Relaxed structures: Ge2SSe3

One point defect at a time was put into a sheet of Ge2SSe3: Se vacancy (site 1 of 3); Se vacancy (site 3 of 3). The perfect cell has 36 atoms. Its lattice was held, and the atoms relaxed.

A sheet of Ge2SSe3, relaxed in PBE+D3(BJ) (CP2K):
36
Lattice="6.1694 -10.6748 0 6.1694 10.6748 0 0 0 16.042" pbc="T T F"
Se 5.144 -8.896 6.482
Se 5.144 -5.337 6.482
Se 5.144 -1.779 6.482
Se 5.144 1.779 6.482
Se 5.144 5.337 6.482
Se 5.144 8.896 6.482
S 8.215 -7.117 6.643
S 8.215 -3.558 6.643
S 2.045 0 6.643
S 8.215 0 6.643
S 8.215 3.558 6.643
S 8.215 7.117 6.643
Ge 6.188 -7.117 8.021
Ge 9.238 -5.337 8.018
Ge 6.188 -3.558 8.021
Ge 3.069 -1.779 8.018
Ge 9.238 -1.779 8.018
Ge 0.019 0 8.021
Ge 6.188 0 8.021
Ge 3.069 1.779 8.018
Ge 9.238 1.779 8.018
Ge 6.188 3.558 8.021
Ge 9.238 5.337 8.018
Ge 6.188 7.117 8.021
Se 4.113 -7.117 9.551
Se 7.204 -5.337 9.563
Se 4.113 -3.558 9.551
Se 1.035 -1.779 9.563
Se 7.204 -1.779 9.563
Se 4.113 0 9.551
Se 10.282 0 9.551
Se 1.035 1.779 9.563
Se 7.204 1.779 9.563
Se 4.113 3.558 9.551
Se 7.204 5.337 9.563
Se 4.113 7.117 9.551

A neutral Se vacancy (site 1 of 3) in a sheet of Ge2SSe3, 36-atom cell, relaxed in PBEsol (GPAW):
35
Lattice="6.1235 -10.5161 0 6.1235 10.5161 0 0 0 16.042" pbc="T T F"
Se 5.052 -5.353 6.43
Se 5.052 1.848 6.43
Se 5.223 8.763 6.425
Se 5.163 -1.753 6.515
Se 11.23 1.728 6.532
Se 5.107 5.282 6.532
S 8.13 -7.009 6.694
S 8.128 -3.435 6.696
S 8.128 -0.071 6.696
S 2.054 0.03 6.683
S 8.13 3.503 6.694
S 8.177 6.981 6.683
Ge 6.033 -3.684 7.846
Ge 9.397 -1.753 7.838
Ge 6.033 0.179 7.846
Ge 3.05 -1.753 8.043
Ge 0.058 0.014 8.048
Ge 6.181 6.997 8.048
Ge 6.129 -7.047 8.057
Ge 9.165 -5.252 8.06
Ge 9.165 1.747 8.06
Ge 3.018 1.78 8.051
Ge 6.129 3.541 8.057
Ge 9.142 5.231 8.051
Se 7.122 -5.175 9.542
Se 4.161 -3.487 9.521
Se 10.143 -3.438 9.528
Se 10.143 -0.067 9.528
Se 4.161 -0.019 9.521
Se 7.122 1.67 9.542
Se 1.032 -1.753 9.569
Se 1.03 1.752 9.606
Se 4.074 3.507 9.566
Se 10.198 3.503 9.566
Se 7.153 5.259 9.606

A neutral Se vacancy (site 1 of 3) in a sheet of Ge2SSe3, 36-atom cell, relaxed in PBE+D3(BJ) (CP2K):
35
Lattice="6.1694 -10.6748 0 6.1694 10.6748 0 0 0 16.042" pbc="T T F"
Se 5.095 -5.428 6.411
Se 5.095 1.87 6.411
Se 5.247 8.896 6.407
Se 5.186 -1.779 6.481
Se 11.312 1.757 6.518
Se 5.143 5.359 6.518
S 8.198 -7.116 6.681
S 8.191 -3.487 6.669
S 8.191 -0.072 6.669
S 2.067 0.028 6.67
S 8.198 3.558 6.681
S 8.236 7.089 6.67
Ge 6.081 -3.731 7.83
Ge 9.452 -1.779 7.832
Ge 6.081 0.173 7.83
Ge 3.074 -1.779 8.044
Ge 6.179 -7.153 8.061
Ge 9.24 -5.339 8.07
Ge 0.056 0.012 8.051
Ge 3.044 1.804 8.055
Ge 9.24 1.781 8.07
Ge 6.179 3.594 8.061
Ge 9.214 5.313 8.055
Ge 6.225 7.104 8.051
Se 4.204 -3.527 9.539
Se 10.204 -3.485 9.548
Se 10.204 -0.074 9.548
Se 4.204 -0.031 9.539
Se 7.175 -5.246 9.556
Se 1.04 -1.779 9.589
Se 7.175 1.687 9.556
Se 1.036 1.776 9.629
Se 4.108 3.559 9.592
Se 10.277 3.558 9.592
Se 7.205 5.341 9.629

A neutral Se vacancy (site 3 of 3) in a sheet of Ge2SSe3, 36-atom cell, relaxed in PBEsol (GPAW):
35
Lattice="6.1235 -10.5161 0 6.1235 10.5161 0 0 0 16.042" pbc="T T F"
Se 5.072 -5.259 6.526
Se 5.117 -1.769 6.537
Se 11.187 -1.714 6.514
Se 11.187 1.714 6.514
Se 5.117 1.769 6.537
Se 5.072 5.259 6.526
S 8.104 -3.592 6.589
S 2.127 0 6.601
S 8.104 3.592 6.589
S 2.059 -3.478 6.685
S 8.241 0 6.695
S 2.059 3.478 6.685
Ge 9.064 -1.947 7.844
Ge 9.064 1.947 7.844
Ge 0.223 0 7.86
Ge 6.137 -7.021 8.045
Ge 3.039 -5.216 8.045
Ge 3.039 5.216 8.045
Ge 6.137 7.021 8.045
Ge 6.105 -3.533 8.056
Ge 3.082 -1.767 8.057
Ge 6.149 0 8.063
Ge 3.082 1.767 8.057
Ge 6.105 3.533 8.056
Se 7.106 -8.819 9.544
Se 10.171 -3.423 9.527
Se 7.241 -1.745 9.542
Se 7.241 1.745 9.542
Se 10.171 3.423 9.527
Se 7.106 8.819 9.544
Se 7.152 -5.264 9.568
Se 4.075 -3.511 9.593
Se 4.079 0 9.569
Se 4.075 3.511 9.593
Se 7.152 5.264 9.568

A neutral Se vacancy (site 3 of 3) in a sheet of Ge2SSe3, 36-atom cell, relaxed in PBE+D3(BJ) (CP2K):
35
Lattice="6.1694 -10.6748 0 6.1694 10.6748 0 0 0 16.042" pbc="T T F"
Se 5.116 -5.34 6.51
Se 5.155 -1.793 6.52
Se 11.281 -1.747 6.484
Se 11.281 1.747 6.484
Se 5.155 1.793 6.52
Se 5.116 5.34 6.51
S 8.171 -3.634 6.576
S 2.136 0 6.581
S 8.171 3.634 6.576
S 2.07 -3.536 6.674
S 8.292 0 6.67
S 2.07 3.536 6.674
Ge 9.134 -1.97 7.837
Ge 0.219 0 7.84
Ge 9.134 1.97 7.837
Ge 6.184 -7.122 8.044
Ge 6.184 7.122 8.044
Ge 3.066 -5.295 8.055
Ge 6.152 -3.583 8.059
Ge 3.105 -1.794 8.063
Ge 6.19 0 8.064
Ge 3.105 1.794 8.063
Ge 6.152 3.583 8.059
Ge 3.066 5.295 8.055
Se 10.257 -3.462 9.545
Se 10.257 3.462 9.545
Se 7.14 -8.956 9.555
Se 7.2 -5.343 9.59
Se 4.107 -3.562 9.621
Se 7.294 -1.759 9.56
Se 4.113 0 9.592
Se 7.294 1.759 9.56
Se 4.107 3.562 9.621
Se 7.2 5.343 9.59
Se 7.14 8.956 9.555
